Relaxed structures: MoAs2

Hydrostatic pressure was applied to MoAs2. The atoms and the lattice relaxed at each pressure.

MoAs2 (Cmc21), relaxed in rMS-RPBEl (VASP):
{"group": "Cmc2_1", "cell": {"a": 3.248, "b": 11.765, "c": 5.297}, "sites": [["As", "4a", 0, 0.2936, 0.7093], ["As", "4a", 0, 0.4334, 0.3744], ["Mo", "4a", 0, 0.0943, 0.4997]]}

MoAs2 (Cmc21), at 3 GPa, relaxed in r2SCAN (VASP):
{"group": "Cmc2_1", "cell": {"a": 3.253, "b": 11.707, "c": 5.286}, "sites": [["As", "4a", 0, 0.2955, 0.7079], ["As", "4a", 0, 0.4336, 0.3747], ["Mo", "4a", 0, 0.0944, 0.5008]]}

MoAs2 (Cmc21), at 3 GPa, relaxed in PBEsol (GPAW):
{"group": "Cmc2_1", "cell": {"a": 3.212, "b": 11.664, "c": 5.248}, "sites": [["As", "4a", 0, 0.2928, 0.7096], ["As", "4a", 0, 0.433, 0.3747], ["Mo", "4a", 0, 0.0944, 0.4991]]}

MoAs2 (Cmc21), at 3 GPa, relaxed in rMS-RPBEl (VASP):
{"group": "Cmc2_1", "cell": {"a": 3.225, "b": 11.707, "c": 5.26}, "sites": [["As", "4a", 0, 0.2928, 0.7095], ["As", "4a", 0, 0.4328, 0.3748], ["Mo", "4a", 0, 0.0942, 0.4991]]}

MoAs2 (Cmc21), at 6 GPa, relaxed in r2SCAN (VASP):
{"group": "Cmc2_1", "cell": {"a": 3.232, "b": 11.652, "c": 5.252}, "sites": [["As", "4a", 0, 0.2948, 0.292], ["As", "4a", 0, 0.4332, 0.625], ["Mo", "4a", 0, 0.0943, 0.4996]]}

MoAs2 (Cmc21), at 6 GPa, relaxed in PBEsol (GPAW):
{"group": "Cmc2_1", "cell": {"a": 3.192, "b": 11.613, "c": 5.214}, "sites": [["As", "4a", 0, 0.2921, 0.2902], ["As", "4a", 0, 0.4325, 0.6249], ["Mo", "4a", 0, 0.0942, 0.5014]]}

MoAs2 (Cmc21), at 6 GPa, relaxed in rMS-RPBEl (VASP):
{"group": "Cmc2_1", "cell": {"a": 3.205, "b": 11.655, "c": 5.225}, "sites": [["As", "4a", 0, 0.2921, 0.7098], ["As", "4a", 0, 0.4324, 0.3752], ["Mo", "4a", 0, 0.094, 0.4985]]}

MoAs2 (Cmc21), at 12 GPa, relaxed in r2SCAN (VASP):
{"group": "Cmc2_1", "cell": {"a": 3.195, "b": 11.556, "c": 5.191}, "sites": [["As", "4a", 0, 0.2936, 0.7084], ["As", "4a", 0, 0.4324, 0.3756], ["Mo", "4a", 0, 0.0941, 0.4994]]}

MoAs2 (Cmc21), at 12 GPa, relaxed in PBEsol (GPAW):
{"group": "Cmc2_1", "cell": {"a": 3.156, "b": 11.526, "c": 5.151}, "sites": [["As", "4a", 0, 0.2909, 0.2898], ["As", "4a", 0, 0.4317, 0.6241], ["Mo", "4a", 0, 0.0939, 0.5027]]}

MoAs2 (Cmc21), at 12 GPa, relaxed in rMS-RPBEl (VASP):
{"group": "Cmc2_1", "cell": {"a": 3.168, "b": 11.566, "c": 5.161}, "sites": [["As", "4a", 0, 0.2908, 0.2897], ["As", "4a", 0, 0.4315, 0.624], ["Mo", "4a", 0, 0.0938, 0.5029]]}
